Computed properties of Cs3Ag2Cl3IBr (I-4m2)

Cs3Ag2Cl3IBr was derived from Cs3Ag2Cl3Br2 (I4/mmm) by replacing 50% of the Br by I in an ordered pattern.

Method
HSE06: hybrid DFT (VASP), gave the structure
r2SCAN: meta-GGA DFT (VASP), relaxed for itself
PET-OMat-S: machine-learned potential, relaxed for itself

Computing times, on virtual CPUs of a shared Intel Xeon server
Method | k-points | One run
HSE06 (VASP) | 3×3×3 | 5.2 min on 8 CPUs
r2SCAN (VASP) | 5×5×5 | 3.7 min on 2 CPUs
LAK (VASP) | 5×5×5 | 11 min on 1 CPU
mTASK (VASP) | 5×5×5 | 4.8 min on 1 CPU
HSEsol (VASP) | 3×3×3 | 1.9 min on 16 CPUs
PET-OMat-S | n/a | under 1 s on 1 CPU
One run is the wall time to compute the 10-atom cell from scratch, at fixed geometry with those k-points, plus any analysis of its bands, orbitals and charges, which differs between methods. Semilocal runs correct the energies, forces and stresses of HSE06 (VASP) for a coarse k-mesh, and a single run's time leaves them out.

A machine-learned potential finds that this structure, once disturbed, distorts and gains at least 9 meV per atom. Spin-orbit coupling is left out of the properties listed below, though the crystal holds I. The formation energy's elemental references include the Br2 molecule and the I2 molecule. The HSE06 k-mesh is coarse, which can put its gap about 0.05 eV off.

Structure
data_Cs3Ag2Cl3IBr
_symmetry_space_group_name_H-M 'I-4m2'
_symmetry_Int_Tables_number 119
_cell_length_a 5.366
_cell_length_b 5.366
_cell_length_c 27.73
_cell_angle_alpha 90
_cell_angle_beta 90
_cell_angle_gamma 90
loop_
_atom_site_label
_atom_site_fract_x
_atom_site_fract_y
_atom_site_fract_z
Cl1 0 0 0.5
Cl2 0 0 0.1199
I1 0.5 0 0.25
Br1 0 0.5 0.25
Ag1 0 0 0.2116
Cs1 0 0 0
Cs2 0 0 0.3691

Stability
At 0 K, PET-OMat-S finds a vibration that is very soft or unstable.

Properties
Property | HSE06 | r2SCAN | PET-OMat-S
Band gap (eV) | 2.83 | 2.28 | n/a
Formation energy (eV/atom) | −1.413 | −1.502 | −1.402
Volume per atom (Å³) | 39.93 | 39.25 | 40.47
Harmonic-mean electron mass (m_e) | n/a | 0.391 | n/a
Harmonic-mean hole mass (m_e) | n/a | 0.78 | n/a

In HSE06 the gap is indirect. Local-orbital WC in the program PySCF disagrees on the band gap, giving 1.55 eV.